Relaxed structures from a DFT study of B on Mg's site in MgO (Fm-3m)

They can include metastable forms and reference structures, such as a clean host or a free molecule. Learned potentials proposed many of the starting structures, and made any amorphous part.

A periodic cell (1 B, 79 Mg and 80 O atoms, atomic moments summing to 0.6 μB), relaxed in r2SCAN:
160
Lattice="-4.204 8.408 8.408 -8.408 8.408 -4.204 -4.204 -8.408 8.408" pbc="T T T"
O -8.515 8.514 -2.312
Mg -8.416 6.289 -2.184
O -4.206 4.205 -2.09
O -6.329 6.327 -2.109
O -4.211 2.099 0.009
Mg -2.172 2.174 0.017
Mg -8.417 4.205 -0.006
O -6.317 4.212 -0.003
Mg -4.229 4.225 -0.002
O -8.424 6.341 -0.036
Mg -6.326 6.319 -0.023
O -10.509 8.414 0.006
Mg -8.422 8.417 0.046
B -0.398 0.399 0.398
Mg -6.314 0.002 2.103
O -4.208 0.006 2.098
O -10.534 2.097 2.126
Mg -8.416 2.092 2.111
O -6.306 2.11 2.103
Mg -4.223 2.123 2.12
O -2.13 2.132 2.131
Mg -10.521 4.184 2.114
O -8.42 4.21 2.1
Mg -6.318 4.214 2.104
O -4.217 4.211 2.095
O -10.513 6.3 2.11
Mg -8.414 6.304 2.107
O -6.323 6.314 2.085
Mg -10.516 8.409 2.118
O -8.42 8.409 2.103
Mg -6.317 8.41 2.096
O -10.509 10.506 2.107
Mg -8.412 10.52 2.115
Mg -10.523 12.628 2.121
Mg -2.172 0.015 2.172
O -2.108 -4.205 4.211
Mg -6.303 -2.112 4.205
O -4.2 -2.107 4.211
Mg -2.103 -2.113 4.206
O -10.323 0.003 4.207
Mg -8.361 -0.009 4.197
O -6.292 -0.001 4.207
Mg -4.22 0 4.223
Mg -10.494 2.022 4.212
O -8.384 2.123 4.21
Mg -6.307 2.115 4.21
O -4.212 2.1 4.208
Mg -2.122 2.125 4.226
O -10.544 4.173 4.215
Mg -8.409 4.2 4.209
O -6.31 4.217 4.207
Mg -4.21 4.223 4.219
O -12.609 6.313 4.211
Mg -10.504 6.308 4.214
O -8.411 6.303 4.213
Mg -6.296 6.314 4.207
O -4.21 6.294 4.176
Mg -12.609 8.411 4.211
O -10.498 8.407 4.216
Mg -8.396 8.407 4.213
O -6.326 8.41 4.178
O -12.609 10.495 4.208
Mg -10.502 10.51 4.211
O -8.4 10.506 4.212
Mg -12.604 12.563 4.197
O -10.491 12.588 4.211
Mg -10.497 0.007 6.224
Mg -6.306 -4.206 6.303
O -4.211 -4.239 6.345
Mg -8.413 -2.095 6.292
O -6.295 -2.108 6.312
Mg -4.202 -2.103 6.311
O -8.384 0.003 6.323
Mg -6.303 0 6.316
O -4.2 -0.002 6.312
O -10.529 2.104 6.304
Mg -8.4 2.103 6.305
O -6.303 2.1 6.309
Mg -4.206 2.104 6.308
O -12.618 4.213 6.303
Mg -10.5 4.206 6.307
O -8.407 4.212 6.31
Mg -6.293 4.21 6.314
O -4.206 4.183 6.291
Mg -12.615 6.32 6.32
O -10.502 6.308 6.312
Mg -8.387 6.316 6.319
O -6.3 6.329 6.329
O -12.606 8.408 6.307
Mg -10.51 8.409 6.312
O -8.369 8.415 6.343
Mg -6.223 8.414 6.292
Mg -12.616 10.504 6.317
O -10.506 10.503 6.315
Mg -8.407 10.511 6.304
O -12.619 12.585 6.325
Mg -10.521 12.616 6.293
Mg -12.627 2.175 6.376
Mg -4.198 6.369 6.368
O -6.303 -4.196 8.418
Mg -4.212 -4.153 8.42
O -8.42 -2.098 8.401
Mg -6.316 -2.089 8.409
O -10.554 0.009 8.367
Mg -8.417 0.001 8.394
O -6.302 0 8.412
O -12.623 2.1 8.412
Mg -10.508 2.104 8.402
O -8.419 2.099 8.404
Mg -6.313 2.097 8.408
O -14.712 4.214 8.417
Mg -12.617 4.227 8.431
O -10.508 4.211 8.406
Mg -8.398 4.209 8.407
O -6.324 4.179 8.412
O -4.206 6.118 8.411
O -12.612 6.306 8.412
Mg -10.513 6.309 8.413
O -8.372 6.342 8.416
Mg -6.224 6.29 8.416
O -14.7 8.41 8.384
Mg -12.626 8.408 8.421
O -10.51 8.411 8.408
Mg -8.455 8.417 8.417
O -12.62 10.51 8.419
Mg -10.527 10.519 8.411
O -4.31 -6.516 8.514
O -6.095 8.514 8.514
Mg -6.326 -4.182 10.532
Mg -8.42 -2.101 10.503
O -6.309 -2.1 10.505
O -8.422 0.001 10.485
Mg -6.304 0.001 10.507
O -10.518 2.103 10.498
Mg -8.412 2.108 10.502
O -6.311 2.097 10.507
O -12.61 4.205 10.511
Mg -10.511 4.207 10.513
O -8.409 4.211 10.505
Mg -6.306 4.193 10.508
O -14.716 6.31 10.514
Mg -12.623 6.319 10.527
O -10.5 6.307 10.508
Mg -8.404 6.299 10.509
O -6.305 6.324 10.511
O -12.589 8.411 10.496
Mg -14.776 8.403 10.573
Mg -6.322 -2.085 12.626
Mg -8.402 -0.009 12.562
Mg -10.507 2.098 12.606
O -8.413 2.118 12.585
Mg -6.315 2.088 12.616
Mg -12.62 4.214 12.615
O -10.503 4.196 12.618
Mg -8.407 4.19 12.616
O -12.585 6.288 12.618
Mg -14.776 6.368 12.607
O -8.41 0.002 14.526
Mg -8.415 2.02 14.7
O -10.509 2.101 14.736

A periodic cell (1 B, 38 Mg and 39 O atoms, charge -1), relaxed in r2SCAN:
78
Lattice="-6.306 4.204 6.306 -6.306 -6.306 4.204 6.306 4.204 6.306" pbc="T T T"
Mg -2.01 0.019 2.013
O -2.075 -2.063 2.088
O 0.011 0.023 2.387
Mg -4.127 -4.147 4.171
O -4.186 -2.101 4.197
Mg -2.07 -2.056 4.199
Mg -4.199 0.002 4.207
O -4.207 2.123 4.209
Mg -2.105 2.089 4.214
Mg 2.098 2.115 4.236
O -2.131 0.016 4.252
Mg -0.004 0.012 4.303
O -0.014 2.135 4.252
Mg -6.289 -4.287 6.306
O -4.195 -4.198 6.306
O -6.305 -2.161 6.26
Mg -4.192 -2.112 6.316
Mg -6.31 -0.092 6.307
O -4.192 -0.039 6.313
Mg -2.137 0.001 6.325
O -0.008 0.01 6.329
O -6.297 1.829 6.298
Mg -4.294 2.128 6.296
O -2.133 2.131 6.321
Mg -0.013 2.125 6.314
O 2.068 2.099 6.311
O -2.077 -2.1 6.354
Mg -6.302 2.216 8.312
O -8.392 -2.106 8.394
Mg -6.315 -2.113 8.401
O -4.249 -2.103 8.383
Mg -8.37 0.033 8.372
O -6.315 -0.036 8.428
Mg -4.244 0.003 8.403
O -2.11 0.012 8.412
Mg 0.028 0.071 8.353
O -4.222 2.139 8.388
Mg -2.132 2.12 8.407
O -0.012 2.117 8.4
Mg 2.134 2.145 8.38
Mg -4.285 4.233 8.403
O -2.127 4.225 8.405
Mg -0.013 4.228 8.434
O 2.064 4.221 8.437
Mg -2.115 -2.078 8.496
B 0.274 -1.767 10.207
O -10.541 -1.976 10.403
O 0.123 -0.106 10.383
Mg -8.406 -2.076 10.507
O -6.341 -2.082 10.536
Mg -4.302 -2.092 10.516
O -2.381 -2.076 10.502
Mg -2.124 -0.072 10.491
O -8.387 0.033 10.512
Mg -6.314 0.04 10.504
O -4.25 0.042 10.508
Mg -4.22 2.117 10.509
O -2.087 2.066 10.491
Mg 0.013 2.112 10.479
O -4.163 4.216 10.548
Mg -2.097 4.213 10.529
O -0.007 4.165 10.487
O -2.079 6.342 10.53
O -6.307 2.102 10.558
Mg 0.013 6.316 10.606
Mg -8.397 0.019 12.639
Mg -4.215 -0.01 12.612
O -2.084 -0.007 12.585
Mg -6.295 2.108 12.616
O -4.199 2.099 12.618
Mg -2.094 2.079 12.581
Mg -4.16 4.233 12.611
O -2.104 4.159 12.604
Mg -2.002 6.416 12.61
O -6.312 0.029 12.664
Mg -4.137 2.139 14.672
O -4.147 4.261 14.677
O -6.188 2.239 14.828

A periodic cell (1 B, 38 Mg and 39 O atoms, charge +1), relaxed in r2SCAN:
78
Lattice="-6.306 4.204 6.306 -6.306 -6.306 4.204 6.306 4.204 6.306" pbc="T T T"
O -0.079 0.078 1.793
O -2.106 -2.082 2.1
Mg -2.211 -0.016 2.204
Mg -4.161 -4.277 4.209
O -4.242 -2.139 4.202
Mg -2.106 -2.116 4.202
Mg -4.228 0.019 4.235
O -2.088 0.003 4.198
O -4.2 2.099 4.201
Mg -2.124 2.123 4.232
O 0.006 2.085 4.207
Mg 2.131 2.106 4.218
Mg -0.001 0.008 4.304
O -4.222 -4.204 6.306
O -6.301 -2.111 6.284
Mg -4.179 -2.104 6.301
O -2.106 -2.1 6.281
Mg -6.299 -0.018 6.304
O -4.191 -0.022 6.31
Mg -2.115 0.006 6.314
O 0.007 0.014 6.31
O -6.307 1.976 6.312
O -2.086 2.083 6.316
Mg -0.005 2.091 6.331
O 2.138 2.133 6.318
Mg -4.257 2.158 6.306
O -4.073 4.204 6.31
Mg -2.077 4.194 6.3
O -0.011 4.184 6.312
Mg 1.998 4.2 6.31
Mg -6.288 -4.105 6.41
Mg -6.311 2.061 8.337
Mg -4.158 4.211 8.338
O -8.392 -2.109 8.392
Mg -6.312 -2.092 8.422
O -4.168 -2.107 8.446
Mg -2.03 -2.1 8.368
Mg -0.003 -0.075 8.379
Mg -8.414 -0.02 8.411
O -6.304 -0.028 8.415
Mg -4.209 -0.004 8.389
O -2.102 -0.007 8.44
O -4.22 2.119 8.411
Mg -2.101 2.109 8.392
O -0.001 2.058 8.448
Mg 2.088 2.074 8.416
O -2.082 4.209 8.426
Mg -0.011 4.228 8.421
O 2.097 4.202 8.391
O -8.39 0.014 10.505
Mg -6.319 0.011 10.499
O -4.21 -0.02 10.506
Mg -2.212 0.105 10.497
O -6.31 2.149 10.455
Mg -4.228 2.136 10.489
O -2.083 2.104 10.508
Mg 0 2.206 10.504
O -4.238 4.221 10.468
Mg -2.102 4.224 10.507
O 0.001 4.217 10.5
O -2.1 6.33 10.532
O -1.789 -2.025 10.591
O -0.08 -0.318 10.59
Mg 0.005 6.367 10.568
B -0.52 -1.586 11.033
Mg -8.385 0.004 12.612
O -6.303 0 12.583
Mg -4.232 0.025 12.628
O -2.096 -0.011 12.604
Mg -6.296 2.091 12.588
O -4.199 2.106 12.577
Mg -2.13 2.114 12.627
Mg -4.197 4.196 12.624
O -2.121 4.189 12.61
Mg -2.032 6.267 12.62
O -6.306 2.103 14.588
O -4.222 4.198 14.736
Mg -4.259 2.097 14.771

A periodic cell (39 Mg and 39 O atoms), relaxed in HSE06:
78
Lattice="-6.306 4.204 6.306 -6.306 -6.306 4.204 6.306 4.204 6.306" pbc="T T T"
Mg 0 0 0
O -2.102 -2.102 2.102
Mg -2.102 0 2.102
O 0 0 2.102
Mg -4.204 -4.204 4.204
O -4.204 -2.102 4.204
Mg -2.102 -2.102 4.204
Mg -4.204 0 4.204
O -2.102 0 4.204
Mg 0 0 4.204
O -4.204 2.102 4.204
Mg -2.102 2.102 4.204
O 0 2.102 4.204
Mg 2.102 2.102 4.204
Mg -6.306 -4.204 6.306
O -4.204 -4.204 6.306
O -6.306 -2.102 6.306
Mg -4.204 -2.102 6.306
O -2.102 -2.102 6.306
Mg -6.306 0 6.306
O -4.204 0 6.306
Mg -2.102 0 6.306
O 0 0 6.306
O -6.306 2.102 6.306
Mg -4.204 2.102 6.306
O -2.102 2.102 6.306
Mg 0 2.102 6.306
O 2.102 2.102 6.306
O -4.204 4.204 6.306
Mg -2.102 4.204 6.306
O 0 4.204 6.306
Mg 2.102 4.204 6.306
O 4.204 4.204 6.306
O -8.408 -2.102 8.408
Mg -6.306 -2.102 8.408
O -4.204 -2.102 8.408
Mg -2.102 -2.102 8.408
Mg -8.408 0 8.408
O -6.306 0 8.408
Mg -4.204 0 8.408
O -2.102 0 8.408
Mg 0 0 8.408
Mg -6.306 2.102 8.408
O -4.204 2.102 8.408
Mg -2.102 2.102 8.408
O 0 2.102 8.408
Mg 2.102 2.102 8.408
Mg -4.204 4.204 8.408
O -2.102 4.204 8.408
Mg 0 4.204 8.408
O 2.102 4.204 8.408
O -8.408 0 10.51
Mg -6.306 0 10.51
O -4.204 0 10.51
Mg -2.102 0 10.51
O 0 0 10.51
O -6.306 2.102 10.51
Mg -4.204 2.102 10.51
O -2.102 2.102 10.51
Mg 0 2.102 10.51
O -4.204 4.204 10.51
Mg -2.102 4.204 10.51
O 0 4.204 10.51
O -2.102 6.306 10.51
Mg 0 6.306 10.51
Mg -8.408 0 12.612
O -6.306 0 12.612
Mg -4.204 0 12.612
O -2.102 0 12.612
Mg -6.306 2.102 12.612
O -4.204 2.102 12.612
Mg -2.102 2.102 12.612
Mg -4.204 4.204 12.612
O -2.102 4.204 12.612
Mg -2.102 6.306 12.612
O -6.306 2.102 14.714
Mg -4.204 2.102 14.714
O -4.204 4.204 14.714

A periodic cell (1 B, 38 Mg and 39 O atoms, charge +1), relaxed in HSE06:
78
Lattice="-6.306 4.204 6.306 -6.306 -6.306 4.204 6.306 4.204 6.306" pbc="T T T"
Mg -2.046 0.005 2.045
O -2.084 -2.096 2.08
O 0 0 2.23
Mg -4.276 -4.164 4.195
O -4.185 -2.087 4.206
Mg -2.11 -2.095 4.192
Mg -4.176 -0.012 4.189
O -2.107 -0.004 4.24
Mg -0.009 0.011 4.228
O -4.208 2.111 4.211
Mg -2.073 2.077 4.187
O -0.002 2.103 4.234
Mg 2.08 2.098 4.204
B -5.782 3.684 5.779
Mg -6.311 -4.265 6.248
O -6.225 2.424 6.225
O -4.522 4.125 6.224
O -4.206 -4.228 6.284
O -6.307 -2.114 6.317
Mg -4.204 -2.122 6.308
O -2.067 -2.12 6.349
Mg -6.306 -0.105 6.312
O -4.224 -0.001 6.308
Mg -2.079 -0.035 6.327
Mg -4.093 1.996 6.317
O -2.097 2.122 6.31
Mg 0.012 2.09 6.316
O 2.083 2.088 6.311
O 0.003 -0.049 6.362
O -8.404 -2.1 8.425
Mg -6.295 -2.125 8.395
O -4.225 -2.107 8.389
Mg -8.395 0.029 8.4
O -6.306 0.045 8.367
Mg -4.206 -0.007 8.424
O -2.087 -0.017 8.405
O -4.204 2.109 8.375
Mg -2.097 2.106 8.428
O -0.002 2.13 8.4
Mg 2.107 2.122 8.405
Mg -6.303 2.179 8.438
Mg -4.277 4.202 8.449
O -2.138 4.209 8.368
Mg 0.007 4.194 8.395
O 2.086 4.211 8.424
Mg -2.149 -2.11 8.48
Mg 0.005 0.041 8.48
Mg -0.016 6.206 10.405
Mg -8.303 -2.098 10.506
O -6.295 -2.083 10.504
Mg -4.229 -2.091 10.517
O -2.235 -2.101 10.507
Mg -2.049 -0.056 10.509
O -8.445 -0.032 10.498
Mg -6.301 0.011 10.485
O -4.221 0.02 10.5
O 0 0.127 10.505
O -6.313 2.087 10.507
Mg -4.19 2.096 10.502
O -2.116 2.125 10.507
Mg -0.007 2.12 10.511
O -4.199 4.202 10.536
Mg -2.126 4.206 10.515
O -0.004 4.214 10.533
O -2.083 6.306 10.51
Mg -6.305 2.093 12.511
Mg -8.436 -0.005 12.598
O -6.312 0.017 12.611
Mg -4.181 -0.021 12.583
O -2.105 0.003 12.614
O -4.218 2.099 12.618
Mg -2.079 2.084 12.58
Mg -4.201 4.218 12.614
O -2.064 4.242 12.614
Mg -2.146 6.381 12.606
Mg -4.094 2.116 14.611
O -4.2 4.183 14.716
O -6.226 2.022 15.028

A periodic cell (1 B, 38 Mg and 39 O atoms, net moment 1 μB), relaxed in HSE06:
78
Lattice="-6.306 4.204 6.306 -6.306 -6.306 4.204 6.306 4.204 6.306" pbc="T T T"
O -0.096 0.095 1.866
O -2.105 -2.097 2.091
Mg -2.171 0.009 2.159
Mg -4.176 -4.29 4.206
O -4.232 -2.149 4.192
Mg -2.103 -2.119 4.183
Mg -4.226 0.005 4.223
O -2.102 -0.003 4.187
Mg -0.008 0.017 4.232
O -4.209 2.099 4.207
Mg -2.122 2.12 4.219
O 0.014 2.094 4.196
Mg 2.134 2.103 4.201
O -4.208 -4.21 6.298
O -6.292 -2.121 6.288
Mg -4.17 -2.119 6.294
O -2.102 -2.107 6.261
Mg -6.296 -0.052 6.3
O -4.181 -0.038 6.3
Mg -2.107 -0.002 6.297
O 0.012 0.014 6.27
O -6.306 1.907 6.304
O -2.076 2.075 6.302
Mg 0.005 2.082 6.314
O 2.139 2.121 6.306
Mg -4.265 2.159 6.301
O -4.01 4.199 6.302
Mg -2.047 4.191 6.295
O 0.018 4.18 6.308
Mg 2.061 4.202 6.31
Mg -6.315 -4.145 6.365
Mg -6.314 2.08 8.32
Mg -4.173 4.213 8.322
O -8.382 -2.109 8.388
Mg -6.3 -2.106 8.412
O -4.162 -2.111 8.436
Mg -2.019 -2.099 8.379
Mg -0.002 -0.089 8.382
Mg -8.403 -0.026 8.405
O -6.291 -0.039 8.417
Mg -4.196 -0.006 8.38
O -2.094 -0.008 8.419
O 0.006 2.049 8.43
O -4.219 2.119 8.395
Mg -2.097 2.101 8.381
Mg 2.098 2.071 8.408
O -2.065 4.203 8.423
Mg 0.007 4.21 8.421
O 2.104 4.196 8.398
O -6.3 2.145 10.444
O -8.374 0.013 10.498
Mg -6.301 0.006 10.489
O -4.203 -0.011 10.495
Mg -2.171 0.064 10.515
Mg -4.21 2.128 10.477
O -2.088 2.096 10.494
Mg -0.001 2.139 10.5
O -4.231 4.218 10.459
Mg -2.096 4.21 10.501
O 0.003 4.18 10.493
O -2.088 6.324 10.527
O -1.875 -2.009 10.6
O -0.098 -0.232 10.601
Mg 0.007 6.366 10.572
B -0.397 -1.709 10.899
Mg -8.378 -0.001 12.603
O -6.295 -0.016 12.571
Mg -4.225 0.024 12.624
O -2.127 0.013 12.627
Mg -6.293 2.092 12.552
O -4.195 2.106 12.563
Mg -2.128 2.1 12.621
Mg -4.198 4.19 12.61
O -2.125 4.173 12.604
Mg -2.023 6.279 12.619
O -6.304 2.096 14.516
O -4.218 4.188 14.729
Mg -4.268 2.095 14.774

A periodic cell (1 B, 38 Mg and 39 O atoms, charge -1), relaxed in HSE06:
78
Lattice="-6.306 4.204 6.306 -6.306 -6.306 4.204 6.306 4.204 6.306" pbc="T T T"
Mg -2.041 0.002 2.027
O -2.107 -2.098 2.094
O 0.015 0.002 2.315
Mg -4.247 -4.082 4.194
O -4.194 -2.061 4.187
Mg -2.11 -2.077 4.184
Mg -4.209 0 4.184
O -2.131 0.012 4.221
O -4.217 2.107 4.205
Mg -2.116 2.091 4.196
O -0.023 2.128 4.228
Mg 2.089 2.123 4.228
Mg -0.026 0.015 4.263
Mg -6.314 -4.25 6.256
O -4.216 -4.212 6.297
O -6.326 -2.102 6.32
Mg -4.209 -2.105 6.317
O -2.131 -2.118 6.279
Mg -6.332 -0.066 6.318
O -4.194 -0.045 6.314
Mg -2.11 -0.029 6.316
O -0.019 0.016 6.299
O -6.292 1.879 6.306
Mg -4.248 1.976 6.307
O -2.155 2.116 6.31
Mg -0.019 2.095 6.314
O 2.072 2.087 6.31
O -0.032 4.202 6.302
Mg 2.056 4.202 6.302
O -8.461 -2.112 8.42
Mg -6.325 -2.116 8.399
O -4.234 -2.112 8.391
Mg -8.422 0.001 8.395
O -6.329 -0.031 8.431
Mg -4.217 -0.03 8.427
O -2.106 -0.008 8.407
Mg -0.008 -0.048 8.448
Mg -6.314 2.146 8.359
O -4.216 2.105 8.397
Mg -2.116 2.096 8.412
O -0.023 2.128 8.376
Mg 2.088 2.128 8.38
O -2.154 4.21 8.387
Mg -0.018 4.214 8.408
O 2.072 4.21 8.416
Mg -2.041 -2.108 8.474
Mg -4.247 4.208 8.527
B -11.985 -2.103 10.506
O -10.627 -2.101 10.509
Mg -8.382 -2.104 10.506
O -2.296 -2.104 10.506
Mg -2.041 -0.072 10.501
O -8.461 -0.018 10.497
Mg -6.325 0.002 10.493
O -4.234 0.011 10.497
O 0.014 0.218 10.502
O -6.325 2.082 10.507
Mg -4.209 2.084 10.504
O -2.13 2.122 10.492
Mg -0.025 2.164 10.489
O -4.195 4.214 10.548
Mg -2.11 4.217 10.532
O -0.019 4.2 10.487
O -2.106 6.308 10.512
Mg -0.008 6.349 10.552
Mg -6.332 2.083 12.543
Mg -8.421 0.007 12.612
O -6.329 -0.03 12.579
Mg -4.218 -0.025 12.579
O -2.107 -0.006 12.601
O -4.195 2.088 12.565
Mg -2.11 2.085 12.581
Mg -4.209 4.218 12.609
O -2.131 4.179 12.621
Mg -2.041 6.374 12.613
O -6.292 2.098 14.489
Mg -4.248 2.095 14.585
O -4.216 4.197 14.716

A periodic cell (39 Mg and 39 O atoms), relaxed in DD-RSH-CAM:
78
Lattice="-6.306 4.204 6.306 -6.306 -6.306 4.204 6.306 4.204 6.306" pbc="T T T"
Mg 0 0 0
O -2.102 -2.102 2.102
Mg -2.102 0 2.102
O 0 0 2.102
Mg -4.204 -4.204 4.204
O -4.204 -2.102 4.204
Mg -2.102 -2.102 4.204
Mg -4.204 0 4.204
O -2.102 0 4.204
Mg 0 0 4.204
O -4.204 2.102 4.204
Mg -2.102 2.102 4.204
O 0 2.102 4.204
Mg 2.102 2.102 4.204
Mg -6.306 -4.204 6.306
O -4.204 -4.204 6.306
O -6.306 -2.102 6.306
Mg -4.204 -2.102 6.306
O -2.102 -2.102 6.306
Mg -6.306 0 6.306
O -4.204 0 6.306
Mg -2.102 0 6.306
O 0 0 6.306
O -6.306 2.102 6.306
Mg -4.204 2.102 6.306
O -2.102 2.102 6.306
Mg 0 2.102 6.306
O 2.102 2.102 6.306
O -4.204 4.204 6.306
Mg -2.102 4.204 6.306
O 0 4.204 6.306
Mg 2.102 4.204 6.306
O 4.204 4.204 6.306
O -8.408 -2.102 8.408
Mg -6.306 -2.102 8.408
O -4.204 -2.102 8.408
Mg -2.102 -2.102 8.408
Mg -8.408 0 8.408
O -6.306 0 8.408
Mg -4.204 0 8.408
O -2.102 0 8.408
Mg 0 0 8.408
Mg -6.306 2.102 8.408
O -4.204 2.102 8.408
Mg -2.102 2.102 8.408
O 0 2.102 8.408
Mg 2.102 2.102 8.408
Mg -4.204 4.204 8.408
O -2.102 4.204 8.408
Mg 0 4.204 8.408
O 2.102 4.204 8.408
O -8.408 0 10.51
Mg -6.306 0 10.51
O -4.204 0 10.51
Mg -2.102 0 10.51
O 0 0 10.51
O -6.306 2.102 10.51
Mg -4.204 2.102 10.51
O -2.102 2.102 10.51
Mg 0 2.102 10.51
O -4.204 4.204 10.51
Mg -2.102 4.204 10.51
O 0 4.204 10.51
O -2.102 6.306 10.51
Mg 0 6.306 10.51
Mg -8.408 0 12.612
O -6.306 0 12.612
Mg -4.204 0 12.612
O -2.102 0 12.612
Mg -6.306 2.102 12.612
O -4.204 2.102 12.612
Mg -2.102 2.102 12.612
Mg -4.204 4.204 12.612
O -2.102 4.204 12.612
Mg -2.102 6.306 12.612
O -6.306 2.102 14.714
Mg -4.204 2.102 14.714
O -4.204 4.204 14.714

A periodic cell (1 B, 38 Mg and 39 O atoms, charge +1), relaxed in DD-RSH-CAM:
78
Lattice="-6.306 4.204 6.306 -6.306 -6.306 4.204 6.306 4.204 6.306" pbc="T T T"
Mg -2.043 0.005 2.04
O -2.082 -2.091 2.078
O 0 0 2.25
Mg -4.279 -4.155 4.19
O -4.182 -2.083 4.206
Mg -2.112 -2.091 4.192
Mg -4.173 -0.009 4.191
O -2.107 -0.005 4.245
Mg -0.013 0.013 4.233
O -4.199 2.105 4.205
Mg -2.074 2.075 4.189
O -0.004 2.104 4.239
Mg 2.074 2.096 4.206
B -5.756 3.658 5.756
Mg -6.31 -4.268 6.242
O -6.212 2.43 6.212
O -4.527 4.114 6.21
O -4.21 -4.23 6.28
O -6.309 -2.111 6.318
Mg -4.205 -2.12 6.309
O -2.07 -2.121 6.349
Mg -6.307 -0.113 6.313
O -4.223 -0.001 6.312
Mg -2.075 -0.042 6.332
Mg -4.087 1.992 6.32
O -2.096 2.122 6.314
Mg 0.011 2.09 6.318
O 2.079 2.086 6.313
O 0.001 -0.05 6.364
O -8.402 -2.102 8.423
Mg -6.296 -2.129 8.394
O -4.229 -2.11 8.387
Mg -8.392 0.03 8.397
O -6.305 0.045 8.367
Mg -4.21 -0.005 8.424
O -2.084 -0.023 8.409
O -4.205 2.11 8.382
Mg -2.099 2.111 8.428
O -0.004 2.132 8.398
Mg 2.106 2.129 8.404
Mg -6.3 2.184 8.444
O -2.136 4.211 8.367
Mg 0.008 4.194 8.393
O 2.081 4.212 8.424
Mg -2.159 -2.115 8.484
Mg 0.007 0.047 8.486
Mg -4.281 4.2 8.455
Mg -0.019 6.202 10.401
Mg -8.291 -2.095 10.505
O -6.293 -2.081 10.504
Mg -4.232 -2.088 10.518
O -2.253 -2.102 10.507
Mg -2.048 -0.06 10.505
O -8.442 -0.029 10.496
Mg -6.3 0.013 10.484
O -4.226 0.023 10.5
O -0.001 0.147 10.504
O -6.314 2.085 10.508
Mg -4.186 2.095 10.506
O -2.119 2.13 10.507
Mg -0.01 2.125 10.51
O -4.198 4.203 10.538
Mg -2.127 4.209 10.52
O -0.006 4.214 10.531
O -2.09 6.306 10.512
Mg -6.306 2.091 12.502
Mg -8.438 -0.006 12.596
O -6.312 0.017 12.611
Mg -4.181 -0.022 12.586
O -2.101 0.001 12.608
O -4.215 2.1 12.618
Mg -2.076 2.082 12.578
Mg -4.205 4.217 12.617
O -2.065 4.241 12.615
Mg -2.156 6.384 12.605
Mg -4.086 2.118 14.607
O -4.201 4.189 14.717
O -6.211 2.008 15.037

A periodic cell (1 B, 38 Mg and 39 O atoms, net moment 1 μB), relaxed in DD-RSH-CAM:
78
Lattice="-6.306 4.204 6.306 -6.306 -6.306 4.204 6.306 4.204 6.306" pbc="T T T"
O -0.119 0.115 1.867
O -2.099 -2.102 2.089
Mg -2.18 0.016 2.166
Mg -4.169 -4.293 4.207
O -4.234 -2.148 4.189
Mg -2.103 -2.118 4.182
Mg -4.222 0.008 4.225
O -2.097 0.001 4.187
Mg 0.001 0.017 4.248
O -4.218 2.105 4.213
Mg -2.128 2.126 4.222
O 0.01 2.094 4.193
Mg 2.134 2.101 4.205
O -4.198 -4.212 6.296
O -6.296 -2.122 6.285
Mg -4.172 -2.122 6.286
O -2.107 -2.11 6.26
Mg -6.291 -0.059 6.297
O -4.176 -0.045 6.3
Mg -2.109 -0.002 6.292
O 0.014 0.016 6.272
O -6.305 1.877 6.31
O -2.066 2.071 6.304
Mg 0.009 2.078 6.312
O 2.141 2.118 6.311
Mg -4.267 2.168 6.303
O -3.98 4.205 6.308
Mg -2.041 4.189 6.293
O 0.016 4.175 6.304
Mg 2.044 4.199 6.307
Mg -6.317 -4.139 6.369
Mg -6.309 2.075 8.316
Mg -4.166 4.215 8.318
O -8.374 -2.109 8.387
Mg -6.297 -2.106 8.409
O -4.159 -2.119 8.433
Mg -2.01 -2.099 8.377
Mg -0.009 -0.093 8.38
Mg -8.406 -0.034 8.405
O -6.294 -0.042 8.417
Mg -4.199 -0.017 8.38
O -2.098 -0.014 8.413
O 0.011 2.049 8.429
O -4.214 2.119 8.389
Mg -2.086 2.096 8.382
Mg 2.1 2.068 8.411
O -2.063 4.202 8.425
Mg 0.004 4.215 8.419
O 2.099 4.198 8.397
O -6.303 2.145 10.443
O -8.369 0.015 10.493
Mg -6.3 0.003 10.486
O -4.203 -0.012 10.492
Mg -2.177 0.068 10.518
Mg -4.218 2.132 10.472
O -2.093 2.095 10.492
Mg -0.003 2.151 10.496
O -4.221 4.218 10.457
Mg -2.086 4.208 10.499
O 0.011 4.177 10.487
O -2.086 6.324 10.527
O -1.874 -1.989 10.624
O -0.119 -0.235 10.622
Mg 0.003 6.373 10.581
B -0.416 -1.691 10.921
Mg -6.292 2.09 12.546
Mg -8.367 -0.002 12.597
O -6.292 -0.017 12.564
Mg -4.228 0.029 12.623
O -2.138 0.026 12.637
O -4.198 2.107 12.556
Mg -2.137 2.103 12.623
Mg -4.195 4.186 12.607
O -2.126 4.171 12.603
Mg -2.015 6.272 12.62
O -6.305 2.1 14.487
O -4.225 4.182 14.729
Mg -4.273 2.096 14.784
